Relaxed structures: PuNiGa

In PuNiGa, one Pu atom in 9 was replaced by Ca or Ta. All runs used one cell of 27 atoms, in which the atoms and the lattice relaxed.

PuNiGa (P31m), spin-polarized, not the ground state, relaxed in PBEsol (our DFT code):
{"group": "P31m", "cell": {"a": 6.605, "c": 3.99}, "sites": [["Ga", "3c", 0, 0.7627, 0.0002], ["Ni", "1a", 0, 0, 0.5003], ["Ni", "2b", "1/3", "2/3", 0.9996], ["Pu", "3c", 0, 0.4236, 0.4999]]}

PuNiGa (P31m), spin-polarized, not the ground state, relaxed in r2SCAN (VASP):
{"group": "P31m", "cell": {"a": 6.782, "c": 3.964}, "sites": [["Ga", "3c", 0, 0.2326, 0.9996], ["Ni", "1a", 0, 0, 0.4998], ["Ni", "2b", "1/3", "2/3", 0.0007], ["Pu", "3c", 0, 0.5715, 0.5001]]}

Ca substituting for Pu in PuNiGa (P31m), 1 in 9, spin-polarized, not the ground state, relaxed in PBEsol (our DFT code):
27
Lattice="3.2887 -3.9688 -5.7011 -3.3738 3.9694 -5.7457 6.6629 3.9694 0.0439" pbc="T T T"
Ga 5.783 4.016 -10.024
Pu 1.374 1.981 -9.006
Pu 4.687 1.996 -8.126
Ca 4.657 5.968 -8.074
Ni -0.006 -0.013 -7.619
Ni 0.001 3.994 -7.621
Ga 2.505 -0.01 -7.064
Ga 2.505 3.992 -7.07
Ni 3.288 -1.992 -5.701
Ga 4.86 -0.01 -5.705
Pu 0.501 1.991 -5.715
Ni 3.297 1.984 -5.715
Pu 7.108 1.981 -5.698
Ga -1.792 3.957 -5.732
Ga 4.866 3.992 -5.708
Pu 0.473 5.954 -5.719
Ni 3.243 5.964 -5.621
Ga 2.5 -0.033 -4.334
Ga 2.507 3.955 -4.346
Ni 6.598 -0.013 -3.809
Ni -0.019 3.96 -3.819
Ni 6.597 3.994 -3.817
Pu 4.696 1.991 -3.295
Pu 4.714 5.954 -3.273
Pu 1.393 1.96 -2.414
Ni 3.315 3.96 -1.896
Ga 5.86 3.957 -1.318

Ta substituting for Pu in PuNiGa (P31m), 1 in 9, spin-polarized, not the ground state, relaxed in PBEsol (our DFT code):
27
Lattice="3.2718 -3.9275 -5.6719 -3.3407 3.9259 -5.7056 6.6116 3.9259 0.0353" pbc="T T T"
Ga 5.75 4.06 -9.969
Pu 1.405 1.968 -8.99
Pu 4.67 2.032 -8.096
Ta 4.582 5.888 -7.944
Ni -0.121 0.17 -7.598
Ni -0.095 3.759 -7.59
Ga 2.484 0.011 -7.035
Ga 2.464 3.951 -7.027
Ni 3.33 -1.974 -5.773
Ga 4.846 0.011 -5.672
Ni 3.277 1.959 -5.681
Pu 7.079 1.968 -5.717
Ga -1.755 3.892 -5.719
Ga 4.85 3.951 -5.651
Pu 0.467 5.907 -5.659
Ni 3.296 5.903 -5.715
Pu 0.496 1.935 -5.624
Ga 2.471 -0.161 -4.284
Ga 2.496 3.947 -4.326
Ni -0.016 3.917 -3.801
Ni 6.638 0.17 -3.699
Ni 6.618 3.759 -3.718
Pu 4.62 1.935 -3.246
Pu 4.665 5.907 -3.238
Pu 1.409 1.9 -2.442
Ni 3.298 3.917 -1.888
Ga 5.829 3.892 -1.344
